Relaxed structures: Ba2Zr2N3F3

In Ba2Zr2N3F3, every Zr atom was replaced by Ti or Hf. Each began in the structure of Ba2Zr2N3F3, and the atoms and the lattice relaxed within its symmetry.

Ba2Ti2N3F3 (P-4m2), unstable to distortion according to a learned potential, relaxed in PBE (Quantum ESPRESSO):
{"group": "P-4m2", "cell": {"a": 4.077, "c": 8.549}, "sites": [["Ba", "1b", 0.5, 0.5, 0], ["Ba", "1c", 0.5, 0.5, 0.5], ["F", "1a", 0, 0, 0], ["F", "2g", 0, 0.5, 0.7641], ["N", "1d", 0, 0, 0.5], ["N", "2g", 0, 0.5, 0.2517], ["Ti", "2e", 0, 0, 0.2789]]}

Ba2Ti2N3F3 (P-4m2), held on the lattice of Ba2Zr2N3F3, relaxed in PBE (Quantum ESPRESSO):
{"group": "P-4m2", "cell": {"a": 4.273, "c": 8.853}, "sites": [["Ba", "1b", 0.5, 0.5, 0], ["Ba", "1c", 0.5, 0.5, 0.5], ["F", "1a", 0, 0, 0], ["F", "2g", 0, 0.5, 0.7545], ["N", "1d", 0, 0, 0.5], ["N", "2g", 0, 0.5, 0.2601], ["Ti", "2e", 0, 0, 0.286]]}
